Trigonal GaTaC2 from first principles

This crystal was modelled from GaVC2 (P3m1; itself made from SiC by substitution) by replacing V by Ta.

We optimised the atoms and lattice with plane-wave PBE in VASP, keeping the symmetry. For comparison we relaxed it with the machine-learned potential PET-OMAD-S and revPBE (GPAW).

Computing times, on virtual CPUs of a shared server
Method | k-points | One run
PBE (VASP) | 11×11×2 | not given
revPBE (GPAW) | 11×11×2 | 2 min on 4 CPUs
rSCAN (GPAW) | 11×11×2 | 3.9 min on 6 CPUs
PET-OMAD-S | n/a | under 1 s on 1 CPU
One run is the wall time to compute the 12-atom cell from scratch, at fixed geometry with those k-points, plus any analysis of its bands, orbitals and charges, which differs between methods.

The density of states is a broadened average over interpolated bands, and can be 20% or more from the value at the Fermi level itself. The formation energy's elemental references include diamond-cubic C.

data_GaTaC2
_symmetry_space_group_name_H-M 'P3m1'
_symmetry_Int_Tables_number 156
_cell_length_a 3.411
_cell_length_b 3.411
_cell_length_c 16.471
_cell_angle_alpha 90
_cell_angle_beta 90
_cell_angle_gamma 120
loop_
_atom_site_label
_atom_site_fract_x
_atom_site_fract_y
_atom_site_fract_z
C1 0 0 0.8739
C2 0 0 0.3766
C3 0.3333 0.6667 0.7083
C4 0.6667 0.3333 0.2057
C5 0.6667 0.3333 0.5373
C6 0.3333 0.6667 0.0378
Ta1 0.3333 0.6667 0.1654
Ta2 0 0 0.499
Ta3 0 0 0.9926
Ga1 0.3333 0.6667 0.8315
Ga2 0.6667 0.3333 0.3441
Ga3 0.6667 0.3333 0.6741

Property | PBE | PET-OMAD-S | revPBE
Formation energy (eV/atom) | 0.324 | 0.367 | 0.327
Volume per atom (Å³) | 13.83 | 13.38 | 14.21
Bulk modulus (GPa) | n/a | 160 | n/a
Density of states within 0.4 eV of E_F (states/eV per atom) | 0.29 | n/a | 0.28

It has no band gap in PBE, and the states at the Fermi level are mainly C p and Ta d.

At 0 K, PET-OMAD-S finds no imaginary vibration in a supercell of 48 atoms. In PBE it is unstable against its elements.